Relaxed structures: NaBaTiBiO6

Biaxial strain was applied to NaBaTiBiO6 in the (001) plane. Positive strain is tensile. The atoms and the rest of the lattice relaxed, so that the only stress is the imposed one.

NaBaTiBiO6 (F-43m), unstable to distortion according to a learned potential, relaxed in LDA (VASP):
{"group": "F-43m", "cell": {"a": 8.018}, "sites": [["Ba", "4b", 0, 0, 0.5], ["Bi", "4d", 0.25, 0.25, 0.75], ["Na", "4a", 0, 0, 0], ["O", "24g", 0.0086, 0.25, 0.25], ["Ti", "4c", 0.25, 0.25, 0.25]]}

NaBaTiBiO6 (F-43m), unstable to distortion according to a learned potential, relaxed in SCAN+rVV10 (VASP):
{"group": "F-43m", "cell": {"a": 8.082}, "sites": [["Ba", "4b", 0, 0, 0.5], ["Bi", "4c", 0.25, 0.25, 0.25], ["Na", "4a", 0, 0, 0], ["O", "24g", 0.0079, 0.25, 0.75], ["Ti", "4d", 0.25, 0.25, 0.75]]}

NaBaTiBiO6 (F-43m), -1% biaxial strain in the (001) plane, relaxed in HSE06 (VASP):
{"group": "I-4m2", "cell": {"a": 5.644, "c": 8.111}, "sites": [["Ba", "2b", 0, 0, 0.5], ["Bi", "2d", 0, 0.5, 0.75], ["Na", "2a", 0, 0, 0], ["O", "4f", 0, 0.5, 0.0066], ["O", "8h", 0.2423, 0.2577, 0.25], ["Ti", "2c", 0, 0.5, 0.25]]}

NaBaTiBiO6 (F-43m), -1% biaxial strain in the (001) plane, relaxed in PBEsol (GPAW):
{"group": "I-4m2", "cell": {"a": 5.663, "c": 8.134}, "sites": [["Ba", "2b", 0, 0, 0.5], ["Bi", "2d", 0, 0.5, 0.75], ["Na", "2a", 0, 0, 0], ["O", "4f", 0, 0.5, 0.0074], ["O", "8h", 0.2417, 0.2583, 0.25], ["Ti", "2c", 0, 0.5, 0.25]]}

NaBaTiBiO6 (F-43m), -1% biaxial strain in the (001) plane, relaxed in r2SCAN (VASP):
{"group": "I-4m2", "cell": {"a": 5.675, "c": 8.152}, "sites": [["Ba", "2b", 0, 0, 0.5], ["Bi", "2d", 0, 0.5, 0.75], ["Na", "2a", 0, 0, 0], ["O", "4f", 0, 0.5, 0.0071], ["O", "8h", 0.2419, 0.2581, 0.25], ["Ti", "2c", 0, 0.5, 0.25]]}

NaBaTiBiO6 (F-43m), -1% biaxial strain in the (001) plane, relaxed in SCAN+rVV10 (VASP):
{"group": "I-4m2", "cell": {"a": 5.658, "c": 8.128}, "sites": [["Ba", "2b", 0, 0, 0.5], ["Bi", "2d", 0, 0.5, 0.75], ["Na", "2a", 0, 0, 0], ["O", "4f", 0, 0.5, 0.0073], ["O", "8h", 0.2418, 0.2582, 0.25], ["Ti", "2c", 0, 0.5, 0.25]]}

NaBaTiBiO6 (F-43m), -0.5% biaxial strain in the (001) plane, relaxed in HSE06 (VASP):
{"group": "I-4m2", "cell": {"a": 5.673, "c": 8.087}, "sites": [["Ba", "2b", 0, 0, 0.5], ["Bi", "2d", 0, 0.5, 0.75], ["Na", "2a", 0, 0, 0], ["O", "4f", 0, 0.5, 0.007], ["O", "8h", 0.2425, 0.2575, 0.25], ["Ti", "2c", 0, 0.5, 0.25]]}

NaBaTiBiO6 (F-43m), -0.5% biaxial strain in the (001) plane, relaxed in PBEsol (GPAW):
{"group": "I-4m2", "cell": {"a": 5.691, "c": 8.111}, "sites": [["Ba", "2b", 0, 0, 0.5], ["Bi", "2d", 0, 0.5, 0.75], ["Na", "2a", 0, 0, 0], ["O", "4f", 0, 0.5, 0.0077], ["O", "8h", 0.2419, 0.2581, 0.25], ["Ti", "2c", 0, 0.5, 0.25]]}

NaBaTiBiO6 (F-43m), -0.5% biaxial strain in the (001) plane, relaxed in r2SCAN (VASP):
{"group": "I-4m2", "cell": {"a": 5.703, "c": 8.129}, "sites": [["Ba", "2b", 0, 0, 0.5], ["Bi", "2d", 0, 0.5, 0.75], ["Na", "2a", 0, 0, 0], ["O", "4f", 0, 0.5, 0.0074], ["O", "8h", 0.242, 0.258, 0.25], ["Ti", "2c", 0, 0.5, 0.25]]}

NaBaTiBiO6 (F-43m), -0.5% biaxial strain in the (001) plane, relaxed in SCAN+rVV10 (VASP):
{"group": "I-4m2", "cell": {"a": 5.686, "c": 8.104}, "sites": [["Ba", "2b", 0, 0, 0.5], ["Bi", "2d", 0, 0.5, 0.75], ["Na", "2a", 0, 0, 0], ["O", "4f", 0, 0.5, 0.0076], ["O", "8h", 0.2419, 0.2581, 0.25], ["Ti", "2c", 0, 0.5, 0.25]]}

NaBaTiBiO6 (F-43m), +0.5% biaxial strain in the (001) plane, relaxed in HSE06 (VASP):
{"group": "I-4m2", "cell": {"a": 5.73, "c": 8.04}, "sites": [["Ba", "2b", 0, 0, 0.5], ["Bi", "2d", 0, 0.5, 0.75], ["Na", "2a", 0, 0, 0], ["O", "4f", 0, 0.5, 0.0077], ["O", "8h", 0.2429, 0.2571, 0.25], ["Ti", "2c", 0, 0.5, 0.25]]}

NaBaTiBiO6 (F-43m), +0.5% biaxial strain in the (001) plane, relaxed in PBEsol (GPAW):
{"group": "I-4m2", "cell": {"a": 5.749, "c": 8.068}, "sites": [["Ba", "2b", 0, 0, 0.5], ["Bi", "2d", 0, 0.5, 0.75], ["Na", "2a", 0, 0, 0], ["O", "4f", 0, 0.5, 0.0083], ["O", "8h", 0.2421, 0.2579, 0.25], ["Ti", "2c", 0, 0.5, 0.25]]}

NaBaTiBiO6 (F-43m), +0.5% biaxial strain in the (001) plane, relaxed in r2SCAN (VASP):
{"group": "I-4m2", "cell": {"a": 5.761, "c": 8.085}, "sites": [["Ba", "2b", 0, 0, 0.5], ["Bi", "2d", 0, 0.5, 0.75], ["Na", "2a", 0, 0, 0], ["O", "4f", 0, 0.5, 0.0082], ["O", "8h", 0.2424, 0.2576, 0.25], ["Ti", "2c", 0, 0.5, 0.25]]}

NaBaTiBiO6 (F-43m), +0.5% biaxial strain in the (001) plane, relaxed in SCAN+rVV10 (VASP):
{"group": "I-4m2", "cell": {"a": 5.744, "c": 8.06}, "sites": [["Ba", "2b", 0, 0, 0.5], ["Bi", "2c", 0, 0.5, 0.25], ["Na", "2a", 0, 0, 0], ["O", "4f", 0, 0.5, 0.5083], ["O", "8h", 0.2422, 0.2578, 0.75], ["Ti", "2d", 0, 0.5, 0.75]]}

NaBaTiBiO6 (F-43m), +1% biaxial strain in the (001) plane, relaxed in HSE06 (VASP):
{"group": "I-4m2", "cell": {"a": 5.758, "c": 8.016}, "sites": [["Ba", "2b", 0, 0, 0.5], ["Bi", "2d", 0, 0.5, 0.75], ["Na", "2a", 0, 0, 0], ["O", "4f", 0, 0.5, 0.0081], ["O", "8h", 0.2431, 0.2569, 0.25], ["Ti", "2c", 0, 0.5, 0.25]]}

NaBaTiBiO6 (F-43m), +1% biaxial strain in the (001) plane, relaxed in PBEsol (GPAW):
{"group": "I-4m2", "cell": {"a": 5.777, "c": 8.048}, "sites": [["Ba", "2b", 0, 0, 0.5], ["Bi", "2d", 0, 0.5, 0.75], ["Na", "2a", 0, 0, 0], ["O", "4f", 0, 0.5, 0.0087], ["O", "8h", 0.2423, 0.2577, 0.25], ["Ti", "2c", 0, 0.5, 0.25]]}

NaBaTiBiO6 (F-43m), +1% biaxial strain in the (001) plane, relaxed in r2SCAN (VASP):
{"group": "I-4m2", "cell": {"a": 5.789, "c": 8.064}, "sites": [["Ba", "2b", 0, 0, 0.5], ["Bi", "2d", 0, 0.5, 0.75], ["Na", "2a", 0, 0, 0], ["O", "4f", 0, 0.5, 0.0085], ["O", "8h", 0.2425, 0.2575, 0.25], ["Ti", "2c", 0, 0.5, 0.25]]}

NaBaTiBiO6 (F-43m), +1% biaxial strain in the (001) plane, relaxed in LDA (VASP):
{"group": "I-4m2", "cell": {"a": 5.726, "c": 7.978}, "sites": [["Ba", "2b", 0, 0, 0.5], ["Bi", "2d", 0, 0.5, 0.75], ["Na", "2a", 0, 0, 0], ["O", "4f", 0, 0.5, 0.0092], ["O", "8h", 0.2416, 0.2584, 0.25], ["Ti", "2c", 0, 0.5, 0.25]]}

NaBaTiBiO6 (F-43m), +1% biaxial strain in the (001) plane, relaxed in SCAN+rVV10 (VASP):
{"group": "I-4m2", "cell": {"a": 5.772, "c": 8.04}, "sites": [["Ba", "2b", 0, 0, 0.5], ["Bi", "2d", 0, 0.5, 0.75], ["Na", "2a", 0, 0, 0], ["O", "4f", 0, 0.5, 0.0086], ["O", "8h", 0.2424, 0.2576, 0.25], ["Ti", "2c", 0, 0.5, 0.25]]}

NaBaTiBiO6 (F-43m), +1% biaxial strain in the (001) plane, other dimensions held, relaxed in HSE06 (VASP):
{"group": "I-4m2", "cell": {"a": 5.758, "c": 8.063}, "sites": [["Ba", "2b", 0, 0, 0.5], ["Bi", "2d", 0, 0.5, 0.75], ["Na", "2a", 0, 0, 0], ["O", "4f", 0, 0.5, 0.0079], ["O", "8h", 0.2429, 0.2571, 0.25], ["Ti", "2c", 0, 0.5, 0.25]]}

NaBaTiBiO6 (F-43m), +1% biaxial strain in the (001) plane, other dimensions held, relaxed in PBEsol (GPAW):
{"group": "I-4m2", "cell": {"a": 5.777, "c": 8.089}, "sites": [["Ba", "2b", 0, 0, 0.5], ["Bi", "2d", 0, 0.5, 0.75], ["Na", "2a", 0, 0, 0], ["O", "4f", 0, 0.5, 0.0085], ["O", "8h", 0.2422, 0.2578, 0.25], ["Ti", "2c", 0, 0.5, 0.25]]}

NaBaTiBiO6 (F-43m), +1% biaxial strain in the (001) plane, other dimensions held, relaxed in r2SCAN (VASP):
{"group": "I-4m2", "cell": {"a": 5.789, "c": 8.106}, "sites": [["Ba", "2b", 0, 0, 0.5], ["Bi", "2d", 0, 0.5, 0.75], ["Na", "2a", 0, 0, 0], ["O", "4f", 0, 0.5, 0.0083], ["O", "8h", 0.2424, 0.2576, 0.25], ["Ti", "2c", 0, 0.5, 0.25]]}

NaBaTiBiO6 (F-43m), +1% biaxial strain in the (001) plane, other dimensions held, relaxed in SCAN+rVV10 (VASP):
{"group": "I-4m2", "cell": {"a": 5.772, "c": 8.082}, "sites": [["Ba", "2b", 0, 0, 0.5], ["Bi", "2d", 0, 0.5, 0.75], ["Na", "2a", 0, 0, 0], ["O", "4f", 0, 0.5, 0.0084], ["O", "8h", 0.2423, 0.2577, 0.25], ["Ti", "2c", 0, 0.5, 0.25]]}
